HfZrVN3 (P63mc)

This crystal was derived from HfZrMoN3 (P63mc; itself made from HfN by substitution) by replacing Mo by V.

Our DFT code relaxed the cell in r2SCAN, with our DFT code's soft PAW datasets, plane waves to 500 eV, Gaussian smearing of 0.1 eV. A copy was also relaxed with PBEsol (our DFT code).

Computing times, on virtual CPUs of a shared AMD EPYC server
Method | k-points | One run
r2SCAN (our DFT code) | 12×12×2 | 89 s on 1 CPU
PBEsol (our DFT code) | 12×12×2 | 54 s on 1 CPU
LAK (VASP) | 12×12×2 | not given
HSE06 (our DFT code) | 11×11×2 | 76 s on 6 CPUs
HISS (our DFT code) | 11×11×2 | 76 s on 6 CPUs
PBEsol+DMFT (w2dynamics) | 14×14×2 | not given
One run is the wall time to compute the 12-atom cell from scratch, at fixed geometry with those k-points, plus any analysis of its bands, orbitals and charges, which differs between methods. DMFT's k-points and times are for primitive cells, which can have fewer atoms, and one run covers its bands and all the iterations of its loop.

The resistivity is only the part that phonons cause in a perfect, ordered crystal, by the Boltzmann equation with harmonic phonons and no thermal expansion. In tests, half of 74 compounds measured 1.1 to 2 times r2SCAN's value, or 1.2 to 2.1 times PBEsol's, in part from their defects. A quarter measured more, carbides often several times as much, and a few about a third less than was computed. Spin-orbit coupling is left out, and can matter with Hf: in tests with Ta, W, Re, Ir and Pt, leaving it out put the resistivity 4 to 36% low. The mean over directions is the inverse of the mean conductivity, and is near a polycrystal's value.

The crystal is hexagonal (P63mc). Its primitive cell in extended XYZ format, in Å:
12
Lattice="3.0418 0 0 -1.5209 2.6343 0 0 0 16.1066" pbc="T T T"
N 0 0 0.134
N 0 0 2.584
N 0 0 5.336
N 0 0 8.188
N 0 0 10.638
N 0 0 13.389
Zr 0 1.756 6.73
Zr 1.521 0.878 14.783
V 0 1.756 1.346
V 1.521 0.878 9.399
Hf 1.521 0.878 4.003
Hf 0 1.756 12.056

At 0 K, r2SCAN finds no imaginary vibration in a supercell of 600 atoms.

Property | r2SCAN | PBEsol
Formation energy (eV/atom) | −1.520 | −1.524
Volume per atom (Å³) | 10.75 | 10.53
Resistivity from phonons at 300 K (mean over directions), in μΩ cm | 54.7 | 46.1
Bulk modulus (GPa) | n/a | 282

It has no band gap in r2SCAN, and the states at the Fermi level are mainly V d, Zr d and Hf d. It has none in HSE06 or HISS either. Dynamical mean-field theory (PBEsol+DMFT in w2dynamics; U = 5.8 eV and J = 0.64 eV on V d; a static U of 6 eV on N p) describes the paramagnet at 600 K. Such results depend on U and J, and some true Mott insulators stay metals. The paramagnet is a Fermi liquid. It has a mass enhancement of 1.2 and no large unscreened d moment.